VPBr (P63mc)

The starting structure is that of TaS2 (P6_3/mmc), with Ta replaced by V and S replaced by equal parts of P and Br in one ordered arrangement.

How was it computed?
Structure relaxed by PBE+D3(BJ) in the program GPAW. Also run on that structure: r2SCAN+rVV10 (VASP).

Computing times, on virtual CPUs of a shared server
Method | k-points | One run
PBE+D3(BJ) (GPAW) | 12×12×3 | 76 s on 8 CPUs
r2SCAN+rVV10 (VASP) | 12×12×3 | not given
One run is the wall time to compute the 6-atom cell from scratch, at fixed geometry with those k-points, plus any analysis of its bands, orbitals and charges, which differs between methods.

The density of states is a broadened average over interpolated bands, and can be 20% or more from the value at the Fermi level itself. The formation energy's elemental references include the Br2 molecule and orthorhombic P. The spins were started parallel, and another order may lie lower.

Where are the atoms?
The crystal is hexagonal (P63mc). Its primitive cell in fractional coordinates:
a, b, c = 3.275, 3.275, 11.727 Å; α, β, γ = 90°, 90°, 120°
P 0.3333 0.6667 0.1219
P 0.6667 0.3333 0.6219
V 0 0 0.2399
V 0 0 0.7399
Br 0.6667 0.3333 0.8882
Br 0.3333 0.6667 0.3882

What does the calculation predict?
Formation energy (eV/atom): PBE+D3(BJ) gives −0.427
Spin moment per atom (μB): PBE+D3(BJ) gives 0.15, r2SCAN+rVV10 gives 0.24
Volume per atom (Å³): PBE+D3(BJ) gives 18.15
Density of states at E_F (states/eV per atom): PBE+D3(BJ) gives 0.84, r2SCAN+rVV10 gives 0.53

It has no band gap in PBE+D3(BJ), and the states at the Fermi level are mainly V d.